Crystal record: Hf2TaNbB8 (Pmmm)

This crystal was built from Ti2TaNbB8 (Pmmm; itself made from NbVB4 by substitution) by replacing Ti by Hf.

VASP relaxed the cell in PBEsol, with PBE PAW potentials (B, Nb_sv, Hf_pv, Ta_pv), a 520 eV cutoff, Gaussian smearing of 0.1 eV. A copy was also relaxed with the machine-learned potential SevenNet-0.

Computing times, on virtual CPUs of a shared server
Method | k-points | One run
PBEsol (VASP) | 10×6×5 | 4.4 min on 1 CPU
revTPSS (VASP) | 10×6×5 | 5.8 min on 2 CPUs
SevenNet-0 | n/a | under 1 s on 1 CPU
One run is the wall time to compute the 12-atom cell from scratch, at fixed geometry with those k-points, plus any analysis of its bands, orbitals and charges, which differs between methods.

The density of states is a broadened average over interpolated bands, and can be 20% or more from the value at the Fermi level itself.

The crystal is orthorhombic (Pmmm). Its primitive cell in fractional coordinates:
a, b, c = 3.106, 5.387, 6.729 Å; α, β, γ = 90°, 90°, 90°
B 0.5 0.1668 0.755
B 0.5 0.1668 0.245
B 0 0.3336 0.755
B 0 0.3336 0.245
B 0 0.6664 0.755
B 0 0.6664 0.245
B 0.5 0.8332 0.755
B 0.5 0.8332 0.245
Hf 0 0 0.5
Hf 0.5 0.5 0.5
Nb 0 0 0
Ta 0.5 0.5 0

Formation energy (eV/atom): PBEsol gives −0.929, SevenNet-0 gives −0.884
Volume per atom (Å³): PBEsol gives 9.38, SevenNet-0 gives 9.61
Bulk modulus (GPa): SevenNet-0 gives 260
Density of states within 0.4 eV of E_F (states/eV per atom): PBEsol gives 0.23

It has no band gap in PBEsol, and the states at the Fermi level are mainly Nb d, B p, Hf d and Ta d.

At 0 K, SevenNet-0 finds it unstable, with imaginary vibration at the zone centre (down to 54i cm⁻¹).